NaYNi4Si2 (P-6m2)

This crystal was built from NaLaNi4Si2 (P-6m2; itself made from CaNi2Si by substitution) by replacing La by Y.

How was it computed?
The geometry is from PBEsol (VASP, 500 eV cutoff) under symmetry constraints. Values from the machine-learned potential PET-OMat-S follow a separate relaxation.

Computing times, on virtual CPUs of a shared Intel Xeon server
Method | k-points | One run
PBEsol (VASP) | 11×11×4 | not given
r2SCAN (GPAW) | 11×11×4 | 2.7 min on 8 CPUs
PET-OMat-S | n/a | under 1 s on 1 CPU
One run is the wall time to compute the 8-atom cell from scratch, at fixed geometry with those k-points, plus any analysis of its bands, orbitals and charges, which differs between methods.

The properties listed below are for a state with no moment on Ni. The density of states is a broadened average over interpolated bands, and can be 20% or more from the value at the Fermi level itself.

Where are the atoms?
The crystal is hexagonal (P-6m2). Its primitive cell in POSCAR format:
NaYNi4Si2
1.0
3.9349 0 0
-1.9675 3.4077 0
0 0 9.6229
Na Si Ni Y
1 2 4 1
Direct
0.6667 0.3333 0.5
0 0 0.2374
0 0 0.7626
0.6667 0.3333 0.1973
0.3333 0.6667 0.2823
0.3333 0.6667 0.7177
0.6667 0.3333 0.8027
0.3333 0.6667 0

What is known of its stability?
At 0 K, PET-OMat-S finds no imaginary vibration in a supercell of 32 atoms.

What does the calculation predict?
Property | PBEsol | PET-OMat-S
Formation energy (eV/atom) | −0.464 | −0.443
Volume per atom (Å³) | 16.13 | 16.60
Bulk modulus (GPa) | n/a | 62
Density of states at E_F (states/eV per atom) | 0.60 | n/a

It has no band gap in PBEsol, and the states at the Fermi level are mainly Ni d.